Relaxed structures: SnSi3Ge4

Hydrostatic pressure was applied to SnSi3Ge4. The atoms and the lattice relaxed at each pressure.

SnSi3Ge4 (P3m1), relaxed in optB88-vdW (VASP):
{"group": "P3m1", "cell": {"a": 4.064, "c": 13.46}, "sites": [["Ge", "1a", 0, 0, 0.0834], ["Ge", "1a", 0, 0, 0.4182], ["Ge", "1a", 0, 0, 0.6026], ["Ge", "1c", "2/3", "1/3", 0.666], ["Si", "1a", 0, 0, 0.9019], ["Si", "1b", "1/3", "2/3", 0.1415], ["Si", "1c", "2/3", "1/3", 0.8491], ["Sn", "1b", "1/3", "2/3", 0.3373]]}

SnSi3Ge4 (P3m1), relaxed in MS-PBEl (VASP):
{"group": "P3m1", "cell": {"a": 4.019, "c": 13.284}, "sites": [["Ge", "1a", 0, 0, 0.0833], ["Ge", "1a", 0, 0, 0.4179], ["Ge", "1a", 0, 0, 0.602], ["Ge", "1c", "2/3", "1/3", 0.666], ["Si", "1a", 0, 0, 0.9023], ["Si", "1b", "1/3", "2/3", 0.1417], ["Si", "1c", "2/3", "1/3", 0.8487], ["Sn", "1b", "1/3", "2/3", 0.3381]]}

SnSi3Ge4 (P3m1), relaxed in HSE06 (our DFT code):
{"group": "P3m1", "cell": {"a": 4.017, "c": 13.243}, "sites": [["Ge", "1a", 0, 0, 0.0844], ["Ge", "1a", 0, 0, 0.4178], ["Ge", "1a", 0, 0, 0.6018], ["Ge", "1c", "2/3", "1/3", 0.6642], ["Si", "1a", 0, 0, 0.9023], ["Si", "1b", "1/3", "2/3", 0.1427], ["Si", "1c", "2/3", "1/3", 0.8477], ["Sn", "1b", "1/3", "2/3", 0.3391]]}

SnSi3Ge4 (P3m1), relaxed in LDA (SIESTA):
{"group": "P3m1", "cell": {"a": 4.003, "c": 13.202}, "sites": [["Ge", "1a", 0, 0, 0.0839], ["Ge", "1a", 0, 0, 0.4183], ["Ge", "1a", 0, 0, 0.6025], ["Ge", "1c", "2/3", "1/3", 0.6652], ["Si", "1a", 0, 0, 0.9018], ["Si", "1b", "1/3", "2/3", 0.1417], ["Si", "1c", "2/3", "1/3", 0.8488], ["Sn", "1b", "1/3", "2/3", 0.3378]]}

SnSi3Ge4 (P3m1), at 0.5 GPa, relaxed in r2SCAN (our DFT code):
{"group": "P3m1", "cell": {"a": 4.004, "c": 13.22}, "sites": [["Ge", "1a", 0, 0, 0.0841], ["Ge", "1a", 0, 0, 0.4185], ["Ge", "1a", 0, 0, 0.602], ["Ge", "1c", "2/3", "1/3", 0.6643], ["Si", "1a", 0, 0, 0.9022], ["Si", "1b", "1/3", "2/3", 0.1423], ["Si", "1c", "2/3", "1/3", 0.8477], ["Sn", "1b", "1/3", "2/3", 0.3388]]}

SnSi3Ge4 (P3m1), at 0.5 GPa, relaxed in PBEsol (our DFT code):
{"group": "P3m1", "cell": {"a": 3.993, "c": 13.203}, "sites": [["Ge", "1a", 0, 0, 0.0835], ["Ge", "1a", 0, 0, 0.4193], ["Ge", "1a", 0, 0, 0.603], ["Ge", "1c", "2/3", "1/3", 0.6655], ["Si", "1a", 0, 0, 0.9017], ["Si", "1b", "1/3", "2/3", 0.1411], ["Si", "1c", "2/3", "1/3", 0.8487], ["Sn", "1b", "1/3", "2/3", 0.3372]]}

SnSi3Ge4 (P3m1), at 0.5 GPa, relaxed in optB88-vdW (VASP):
{"group": "P3m1", "cell": {"a": 4.053, "c": 13.428}, "sites": [["Ge", "1a", 0, 0, "1/12"], ["Ge", "1a", 0, 0, 0.4184], ["Ge", "1a", 0, 0, 0.6026], ["Ge", "1c", "2/3", "1/3", 0.6661], ["Si", "1a", 0, 0, 0.9018], ["Si", "1b", "1/3", "2/3", 0.1414], ["Si", "1c", "2/3", "1/3", 0.8492], ["Sn", "1b", "1/3", "2/3", 0.3371]]}

SnSi3Ge4 (P3m1), at 0.5 GPa, relaxed in HSE06 (our DFT code):
{"group": "P3m1", "cell": {"a": 4.008, "c": 13.216}, "sites": [["Ge", "1a", 0, 0, 0.0844], ["Ge", "1a", 0, 0, 0.4178], ["Ge", "1a", 0, 0, 0.6018], ["Ge", "1c", "2/3", "1/3", 0.6642], ["Si", "1a", 0, 0, 0.9023], ["Si", "1b", "1/3", "2/3", 0.1427], ["Si", "1c", "2/3", "1/3", 0.8478], ["Sn", "1b", "1/3", "2/3", 0.339]]}

SnSi3Ge4 (P3m1), at 1 GPa, relaxed in r2SCAN (our DFT code):
{"group": "P3m1", "cell": {"a": 3.995, "c": 13.194}, "sites": [["Ge", "1a", 0, 0, 0.0841], ["Ge", "1a", 0, 0, 0.4186], ["Ge", "1a", 0, 0, 0.602], ["Ge", "1c", "2/3", "1/3", 0.6644], ["Si", "1a", 0, 0, 0.9022], ["Si", "1b", "1/3", "2/3", 0.1422], ["Si", "1c", "2/3", "1/3", 0.8478], ["Sn", "1b", "1/3", "2/3", 0.3387]]}

SnSi3Ge4 (P3m1), at 1 GPa, relaxed in PBEsol (our DFT code):
{"group": "P3m1", "cell": {"a": 3.984, "c": 13.175}, "sites": [["Ge", "1a", 0, 0, 0.0835], ["Ge", "1a", 0, 0, 0.4195], ["Ge", "1a", 0, 0, 0.6031], ["Ge", "1c", "2/3", "1/3", 0.6656], ["Si", "1a", 0, 0, 0.9016], ["Si", "1b", "1/3", "2/3", 0.141], ["Si", "1c", "2/3", "1/3", 0.8488], ["Sn", "1b", "1/3", "2/3", 0.337]]}

SnSi3Ge4 (P3m1), at 1 GPa, relaxed in optB88-vdW (VASP):
{"group": "P3m1", "cell": {"a": 4.042, "c": 13.396}, "sites": [["Ge", "1a", 0, 0, 0.0833], ["Ge", "1a", 0, 0, 0.4185], ["Ge", "1a", 0, 0, 0.6027], ["Ge", "1c", "2/3", "1/3", 0.6662], ["Si", "1a", 0, 0, 0.9018], ["Si", "1b", "1/3", "2/3", 0.1414], ["Si", "1c", "2/3", "1/3", 0.8492], ["Sn", "1b", "1/3", "2/3", 0.337]]}

SnSi3Ge4 (P3m1), at 1 GPa, relaxed in MS-PBEl (VASP):
{"group": "P3m1", "cell": {"a": 4.004, "c": 13.235}, "sites": [["Ge", "1a", 0, 0, 0.0852], ["Ge", "1a", 0, 0, 0.4191], ["Ge", "1a", 0, 0, 0.6011], ["Ge", "1c", "2/3", "1/3", 0.6637], ["Si", "1a", 0, 0, 0.9022], ["Si", "1b", "1/3", "2/3", 0.1425], ["Si", "1c", "2/3", "1/3", 0.8473], ["Sn", "1b", "1/3", "2/3", 0.3388]]}

SnSi3Ge4 (P3m1), at 1 GPa, relaxed in HSE06 (our DFT code):
{"group": "P3m1", "cell": {"a": 3.999, "c": 13.189}, "sites": [["Ge", "1a", 0, 0, 0.0844], ["Ge", "1a", 0, 0, 0.4179], ["Ge", "1a", 0, 0, 0.6018], ["Ge", "1c", "2/3", "1/3", 0.6643], ["Si", "1a", 0, 0, 0.9023], ["Si", "1b", "1/3", "2/3", 0.1426], ["Si", "1c", "2/3", "1/3", 0.8478], ["Sn", "1b", "1/3", "2/3", 0.3389]]}

SnSi3Ge4 (P3m1), at 1.5 GPa, relaxed in r2SCAN (our DFT code):
{"group": "P3m1", "cell": {"a": 3.986, "c": 13.168}, "sites": [["Ge", "1a", 0, 0, 0.0841], ["Ge", "1a", 0, 0, 0.4187], ["Ge", "1a", 0, 0, 0.6021], ["Ge", "1c", "2/3", "1/3", 0.6645], ["Si", "1a", 0, 0, 0.9022], ["Si", "1b", "1/3", "2/3", 0.1421], ["Si", "1c", "2/3", "1/3", 0.8478], ["Sn", "1b", "1/3", "2/3", 0.3385]]}

SnSi3Ge4 (P3m1), at 1.5 GPa, relaxed in PBEsol (our DFT code):
{"group": "P3m1", "cell": {"a": 3.975, "c": 13.149}, "sites": [["Ge", "1a", 0, 0, 0.0835], ["Ge", "1a", 0, 0, 0.4196], ["Ge", "1a", 0, 0, 0.6032], ["Ge", "1c", "2/3", "1/3", 0.6657], ["Si", "1a", 0, 0, 0.9016], ["Si", "1b", "1/3", "2/3", 0.1409], ["Si", "1c", "2/3", "1/3", 0.8488], ["Sn", "1b", "1/3", "2/3", 0.3368]]}

SnSi3Ge4 (P3m1), at 1.5 GPa, relaxed in optB88-vdW (VASP):
{"group": "P3m1", "cell": {"a": 4.032, "c": 13.366}, "sites": [["Ge", "1a", 0, 0, 0.0833], ["Ge", "1a", 0, 0, 0.4186], ["Ge", "1a", 0, 0, 0.6028], ["Ge", "1c", "2/3", "1/3", 0.6663], ["Si", "1a", 0, 0, 0.9017], ["Si", "1b", "1/3", "2/3", 0.1413], ["Si", "1c", "2/3", "1/3", 0.8493], ["Sn", "1b", "1/3", "2/3", 0.3368]]}

SnSi3Ge4 (P3m1), at 1.5 GPa, relaxed in MS-PBEl (VASP):
{"group": "P3m1", "cell": {"a": 3.995, "c": 13.208}, "sites": [["Ge", "1a", 0, 0, 0.0851], ["Ge", "1a", 0, 0, 0.4192], ["Ge", "1a", 0, 0, 0.6012], ["Ge", "1c", "2/3", "1/3", 0.6638], ["Si", "1a", 0, 0, 0.9022], ["Si", "1b", "1/3", "2/3", 0.1424], ["Si", "1c", "2/3", "1/3", 0.8474], ["Sn", "1b", "1/3", "2/3", 0.3387]]}

SnSi3Ge4 (P3m1), at 1.5 GPa, relaxed in HSE06 (our DFT code):
{"group": "P3m1", "cell": {"a": 3.99, "c": 13.164}, "sites": [["Ge", "1a", 0, 0, 0.0844], ["Ge", "1a", 0, 0, 0.418], ["Ge", "1a", 0, 0, 0.6019], ["Ge", "1c", "2/3", "1/3", 0.6643], ["Si", "1a", 0, 0, 0.9023], ["Si", "1b", "1/3", "2/3", 0.1426], ["Si", "1c", "2/3", "1/3", 0.8478], ["Sn", "1b", "1/3", "2/3", 0.3388]]}

SnSi3Ge4 (P3m1), at 1.5 GPa, relaxed in LDA (SIESTA):
{"group": "P3m1", "cell": {"a": 3.975, "c": 13.119}, "sites": [["Ge", "1a", 0, 0, 0.0838], ["Ge", "1a", 0, 0, 0.4186], ["Ge", "1a", 0, 0, 0.6027], ["Ge", "1c", "2/3", "1/3", 0.6655], ["Si", "1a", 0, 0, 0.9016], ["Si", "1b", "1/3", "2/3", 0.1414], ["Si", "1c", "2/3", "1/3", 0.8491], ["Sn", "1b", "1/3", "2/3", 0.3372]]}
